Tetragonal AlNiP from first principles

AlNiP was derived from MgNiP (I4/mmm) by replacing Mg by Al.

We optimised the atoms and lattice with plane-wave r2SCAN in our DFT code, keeping the symmetry. For comparison we relaxed it with PBEsol (our DFT code).

Computing times, on virtual CPUs of a shared AMD EPYC server
Method | k-points | One run
r2SCAN (our DFT code) | 9×9×9 | 29 s on 1 CPU
PBEsol (our DFT code) | 9×9×9 | 22 s on 1 CPU
MVS (VASP) | 9×9×9 | not given
r2SCAN+rVV10 (our DFT code) | 9×9×9 | 19 s on 1 CPU
HSE06 (our DFT code) | 7×7×7 | 47 s on 2 CPUs
PBEsol+DMFT (w2dynamics) | 12×12×12 | not given
One run is the wall time to compute the 6-atom cell from scratch, at fixed geometry with those k-points, plus any analysis of its bands, orbitals and charges, which differs between methods. DMFT's k-points and times are for primitive cells, which can have fewer atoms, and one run covers its bands and all the iterations of its loop.

A machine-learned potential finds that this structure, once disturbed, distorts and gains at least 28 meV per atom. The properties listed below are for a state with no moment on Ni. The formation energy's elemental references include orthorhombic P. The plasma energy is the unscreened one, from the bands' slopes on the Fermi surface, which was sampled on a fine grid of its own, and not on the k-mesh. It is not the plasmon's energy, which is shifted by transitions between bands. Among metals that have been measured, Drude fits to optical data mostly come within 10% of such values for simple and noble metals. They are up to about 40% lower for transition metals and their compounds, and lower still for strongly correlated ones. The mean over directions is a root mean square. The product ρλ of resistivity and mean free path follows from the Fermi surface alone, which was sampled on a fine grid of its own, and not on the k-mesh. It assumes one mean free path λ for all electrons, and gives neither ρ nor λ by itself. The smaller it is, the less resistivity a thin film's or wire's surfaces add. As a guide to real films it is rough: among metals that have been measured, fits to resistivity against thickness match it for some, and are larger for most, at times tenfold. The mean over directions is a harmonic one.

The crystal is tetragonal (I4/mmm). Its primitive cell in JSON:
{"lattice_angstrom": [[0.0, -3.7914, 0.0], [-3.7914, 0.0, 0.0], [1.8957, -1.8957, -5.4705]], "species": ["Al", "Al", "P", "P", "Ni", "Ni"], "fractional": [[0.1467, 0.8533, 0.7066], [0.8533, 0.1467, 0.2934], [0.3632, 0.6368, 0.2736], [0.6368, 0.3632, 0.7264], [0.5, 0.0, 0.0], [0.0, 0.5, 0.0]]}

At 0 K, PBEsol finds no imaginary vibration at the zone centre, though the machine-learned potential PET-OMat-S finds it unstable, with imaginary vibration in a supercell of 48 atoms (down to 68i cm⁻¹).

Property | Method and value
Formation energy (eV/atom) | r2SCAN gives −0.395, PBEsol gives −0.451
Volume per atom (Å³) | r2SCAN gives 13.11, PBEsol gives 13.02
Drude plasma energy (mean over directions), in eV | r2SCAN gives 5.17, PBEsol gives 5.27
Resistivity times mean free path, ρλ (mean over directions), in 10⁻¹⁶ Ω m² | r2SCAN gives 11.6, PBEsol gives 11.4

It has no band gap in r2SCAN. It has none in HSE06 either. Dynamical mean-field theory (PBEsol+DMFT in w2dynamics; U = 8.5 eV and J = 0.93 eV on Ni d; a static U of 2 eV on P p) describes the paramagnet at 600 K. Such results depend on U and J, and some true Mott insulators stay metals. The paramagnet is a Fermi liquid. It has a mass enhancement of 1.1 and no large unscreened d moment.